Relaxed structures: SiS2

Hydrostatic pressure was applied to SiS2. The atoms and the lattice relaxed at each pressure.

SiS2 (I-42d), relaxed in MS1 (VASP):
{"group": "I-42d", "cell": {"a": 5.651, "c": 8.646}, "sites": [["S", "8d", 0.2099, 0.75, 0.125], ["Si", "4a", 0, 0, 0]]}

SiS2 (I-42d), relaxed in rSCAN (GPAW):
{"group": "I-42d", "cell": {"a": 5.541, "c": 8.7}, "sites": [["S", "8d", 0.2187, 0.75, 0.125], ["Si", "4a", 0, 0, 0]]}

SiS2 (I-42d), at 1.5 GPa, relaxed in HSE06 (our DFT code):
{"group": "I-42d", "cell": {"a": 5.452, "c": 8.672}, "sites": [["S", "8d", 0.2244, 0.75, 0.125], ["Si", "4a", 0, 0, 0]]}

SiS2 (I-42d), at 1.5 GPa, relaxed in PBEsol (our DFT code):
{"group": "I-42d", "cell": {"a": 5.343, "c": 8.656}, "sites": [["S", "8d", 0.2366, 0.75, 0.125], ["Si", "4a", 0, 0, 0]]}

SiS2 (I-42d), at 1.5 GPa, relaxed in r2SCAN (our DFT code):
{"group": "I-42d", "cell": {"a": 5.413, "c": 8.728}, "sites": [["S", "8d", 0.2276, 0.75, 0.125], ["Si", "4a", 0, 0, 0]]}

SiS2 (I-42d), at 1.5 GPa, relaxed in MS1 (VASP):
{"group": "I-42d", "cell": {"a": 5.518, "c": 8.64}, "sites": [["S", "8d", 0.2196, 0.75, 0.125], ["Si", "4a", 0, 0, 0]]}

SiS2 (I-42d), at 1.5 GPa, relaxed in rSCAN (GPAW):
{"group": "I-42d", "cell": {"a": 5.396, "c": 8.743}, "sites": [["S", "8d", 0.2289, 0.75, 0.125], ["Si", "4a", 0, 0, 0]]}

SiS2 (I-42d), at 3 GPa, relaxed in HSE06 (our DFT code):
{"group": "I-42d", "cell": {"a": 5.326, "c": 8.71}, "sites": [["S", "8d", 0.2333, 0.75, 0.125], ["Si", "4a", 0, 0, 0]]}

SiS2 (I-42d), at 3 GPa, relaxed in PBEsol (our DFT code):
{"group": "I-42d", "cell": {"a": 5.189, "c": 8.777}, "sites": [["S", "8d", 0.247, 0.75, 0.125], ["Si", "4a", 0, 0, 0]]}

SiS2 (I-42d), at 3 GPa, relaxed in r2SCAN (our DFT code):
{"group": "I-42d", "cell": {"a": 5.283, "c": 8.797}, "sites": [["S", "8d", 0.2364, 0.75, 0.125], ["Si", "4a", 0, 0, 0]]}

SiS2 (I-42d), at 3 GPa, relaxed in MS1 (VASP):
{"group": "I-42d", "cell": {"a": 5.398, "c": 8.666}, "sites": [["S", "8d", 0.2279, 0.75, 0.125], ["Si", "4a", 0, 0, 0]]}

SiS2 (I-42d), at 3 GPa, relaxed in rSCAN (GPAW):
{"group": "I-42d", "cell": {"a": 5.265, "c": 8.819}, "sites": [["S", "8d", 0.2377, 0.75, 0.125], ["Si", "4a", 0, 0, 0]]}

SiS2 (I-42d), at 6 GPa, relaxed in HSE06 (our DFT code):
{"group": "I-42d", "cell": {"a": 5.097, "c": 8.865}, "sites": [["S", "8d", 0.2487, 0.75, 0.125], ["Si", "4a", 0, 0, 0]]}

SiS2 (I-42d), at 6 GPa, relaxed in PBEsol (our DFT code):
{"group": "I-42d", "cell": {"a": 4.951, "c": 8.992}, "sites": [["S", "8d", 0.2372, 0.75, 0.625], ["Si", "4a", 0, 0, 0]]}

SiS2 (I-42d), at 6 GPa, relaxed in r2SCAN (our DFT code):
{"group": "I-42d", "cell": {"a": 5.066, "c": 8.956}, "sites": [["S", "8d", 0.2494, 0.75, 0.625], ["Si", "4a", 0, 0, 0]]}

SiS2 (I-42d), at 6 GPa, relaxed in MS1 (VASP):
{"group": "I-42d", "cell": {"a": 5.169, "c": 8.82}, "sites": [["S", "8d", 0.2429, 0.75, 0.125], ["Si", "4a", 0, 0, 0]]}

SiS2 (I-42d), at 6 GPa, relaxed in rSCAN (GPAW):
{"group": "I-42d", "cell": {"a": 5.05, "c": 8.979}, "sites": [["S", "8d", 0.2482, 0.75, 0.625], ["Si", "4a", 0, 0, 0]]}
